Crystal record: Ca3ScCoO6 (R-3c)

The starting structure is Materials Project mp-561991.

VASP relaxed the atoms and the lattice in PBE+U, with PBE PAW potentials (O, Ca_pv, Sc_sv, Co), a 520 eV cutoff, Gaussian smearing of 0.05 eV, U = 3.32 eV on Co d and 4×4×4 k-points along the computed cell's own vectors. r2SCAN was run once at that geometry, with no U, from the same starting spins. The spins are collinear and spin–orbit coupling is left out, so no moment has an orbital part. An atom's moment is the part within a sphere round it, so the atoms' moments needn't add up to the cell's.

Computing times, on virtual CPUs of a shared server
Method | k-points | Work | Runs | Total CPU time
PBE+U (VASP) | 4×4×4 | 1 cell of 22 atoms, relaxed | 8 | 99 min
r2SCAN (VASP) | 4×4×4 | 1 cell of 22 atoms, fixed geometry | 1 | 25 min
A total includes any relaxation, mostly from another method's geometry, and further runs for band edges, spin states, other properties or references, whose cells and meshes can differ.

The PBE+U formation energy is against the pure elements, each relaxed by the same method but with no U on Co. It includes the fitted corrections of Wang et al. (2021) that the Materials Project uses: −0.687 eV for each O and −1.638 eV for each Co. In a test on known compounds, such values lay typically 0.05 eV per atom from measured enthalpies, and over 0.18 in one case of ten. It doesn't show whether the crystal is stable against other compounds.

Property | Method and value
Net spin moment of the 22-atom cell | PBE+U gives 0.00 μB, r2SCAN gives 0.00 μB
Formation energy | PBE+U gives −3.046 eV/atom
Volume | PBE+U gives 11.82 Å³ per atom

In PBE+U the state given has no atom with a moment of 0.1 μB or more, and a gap at the computed k-points. Its spins started with sizes of 0.6 μB on Co. The crystal was first relaxed from a start with parallel spins, and one other pattern of signs was then tried at that geometry. That ended with much the same moments as the first. An order that wasn't tried may lie lower. The same was done from high starting moments on Co, which ended 67 meV per atom higher, with up to 3.0 μB on Co. The relaxation kept the symmetry of the atoms and their starting spins. Any distortions of under 0.02 Å were then averaged out.

The crystal is trigonal (R-3c). Its 22-atom cell in POSCAR format:
Ca3ScCoO6
1.0
4.6123 2.6629 3.5276
-4.6123 2.6629 3.5276
0 -5.3258 3.5276
O Ca Sc Co
12 6 2 2
Direct
0.9572 0.2902 0.0885
0.0428 0.7098 0.9115
0.9115 0.0428 0.7098
0.2902 0.0885 0.9572
0.5428 0.4115 0.2098
0.7098 0.9115 0.0428
0.5885 0.7902 0.4572
0.2098 0.5428 0.4115
0.4115 0.2098 0.5428
0.4572 0.5885 0.7902
0.0885 0.9572 0.2902
0.7902 0.4572 0.5885
0.75 0.1178 0.3822
0.1178 0.3822 0.75
0.3822 0.75 0.1178
0.6178 0.25 0.8822
0.8822 0.6178 0.25
0.25 0.8822 0.6178
0.25 0.25 0.25
0.75 0.75 0.75
0.5 0.5 0.5
0 0 0

Spin moments in μB, in the same order of atoms:
PBE+U: 0.00 0.00 0.00 0.00 0.00 0.00 0.00 0.00 0.00 0.00 0.00 0.00 0.00 0.00 0.00 0.00 0.00 0.00 0.00 0.00 0.00 0.00
r2SCAN: 0.00 0.00 0.00 0.00 0.00 0.00 0.00 0.00 0.00 0.00 0.00 0.00 0.00 0.00 0.00 0.00 0.00 0.00 0.00 0.00 0.00 0.00